Relaxed structures: LaFCl2

Hydrostatic pressure was applied to LaFCl2. The atoms and the lattice relaxed at each pressure.

LaFCl2 (R3m), relaxed in HSE06+D3 (VASP):
{"group": "R3m", "cell": {"a": 4.16, "c": 19.607}, "sites": [["Cl", "3a", 0, 0, 0.5765], ["Cl", "3a", 0, 0, 0.7569], ["F", "3a", 0, 0, 0.3334], ["La", "3a", 0, 0, 0.9999]]}

LaFCl2 (R3m), relaxed in rev-vdW-DF2 (Quantum ESPRESSO):
{"group": "R3m", "cell": {"a": 4.171, "c": 19.077}, "sites": [["Cl", "3a", 0, 0, 0.5736], ["Cl", "3a", 0, 0, 0.7598], ["F", "3a", 0, 0, 0.3334], ["La", "3a", 0, 0, 0.9998]]}

LaFCl2 (R3m), relaxed in r2SCAN+D3(BJ) (VASP):
{"group": "R3m", "cell": {"a": 4.162, "c": 19.02}, "sites": [["Cl", "3a", 0, 0, 0.5736], ["Cl", "3a", 0, 0, 0.7599], ["F", "3a", 0, 0, 0.3334], ["La", "3a", 0, 0, 0.9999]]}

LaFCl2 (R3m), at 2 GPa, relaxed in HSE06+D3 (VASP):
{"group": "R3m", "cell": {"a": 4.136, "c": 18.273}, "sites": [["Cl", "3a", 0, 0, 0.571], ["Cl", "3a", 0, 0, 0.7625], ["F", "3a", 0, 0, 0.3334], ["La", "3a", 0, 0, 0.9998]]}

LaFCl2 (R3m), at 2 GPa, relaxed in rev-vdW-DF2 (Quantum ESPRESSO):
{"group": "R3m", "cell": {"a": 4.15, "c": 17.93}, "sites": [["Cl", "3a", 0, 0, 0.569], ["Cl", "3a", 0, 0, 0.7646], ["F", "3a", 0, 0, 0.3335], ["La", "3a", 0, 0, 0.9996]]}

LaFCl2 (R3m), at 2 GPa, relaxed in r2SCAN+D3(BJ) (VASP):
{"group": "R3m", "cell": {"a": 4.141, "c": 17.967}, "sites": [["Cl", "3a", 0, 0, 0.5694], ["Cl", "3a", 0, 0, 0.7642], ["F", "3a", 0, 0, 0.3335], ["La", "3a", 0, 0, 0.9996]]}

LaFCl2 (R3m), at 4 GPa, relaxed in HSE06+D3 (VASP):
{"group": "R3m", "cell": {"a": 4.117, "c": 17.495}, "sites": [["Cl", "3a", 0, 0, 0.2344], ["Cl", "3a", 0, 0, 0.432], ["F", "3a", 0, 0, 0.6665], ["La", "3a", 0, 0, 0.0005]]}

LaFCl2 (R3m), at 4 GPa, relaxed in rev-vdW-DF2 (Quantum ESPRESSO):
{"group": "R3m", "cell": {"a": 4.135, "c": 17.232}, "sites": [["Cl", "3a", 0, 0, 0.5665], ["Cl", "3a", 0, 0, 0.7672], ["F", "3a", 0, 0, 0.3337], ["La", "3a", 0, 0, 0.9993]]}

LaFCl2 (R3m), at 4 GPa, relaxed in r2SCAN+D3(BJ) (VASP):
{"group": "R3m", "cell": {"a": 4.125, "c": 17.309}, "sites": [["Cl", "3a", 0, 0, 0.567], ["Cl", "3a", 0, 0, 0.7667], ["F", "3a", 0, 0, 0.3337], ["La", "3a", 0, 0, 0.9993]]}

LaFCl2 (R3m), at 8 GPa, relaxed in HSE06+D3 (VASP):
{"group": "R3m", "cell": {"a": 4.097, "c": 16.46}, "sites": [["Cl", "3a", 0, 0, 0.5647], ["Cl", "3a", 0, 0, 0.7694], ["F", "3a", 0, 0, 0.3338], ["La", "3a", 0, 0, 0.9988]]}

LaFCl2 (R3m), at 8 GPa, relaxed in rev-vdW-DF2 (Quantum ESPRESSO):
{"group": "R3m", "cell": {"a": 4.123, "c": 16.133}, "sites": [["Cl", "3a", 0, 0, 0.229], ["Cl", "3a", 0, 0, 0.4368], ["F", "3a", 0, 0, 0.666], ["La", "3a", 0, 0, 0.0016]]}

LaFCl2 (R3m), at 8 GPa, relaxed in r2SCAN+D3(BJ) (VASP):
{"group": "R3m", "cell": {"a": 4.111, "c": 16.27}, "sites": [["Cl", "3a", 0, 0, 0.2297], ["Cl", "3a", 0, 0, 0.4362], ["F", "3a", 0, 0, 0.6659], ["La", "3a", 0, 0, 0.0015]]}
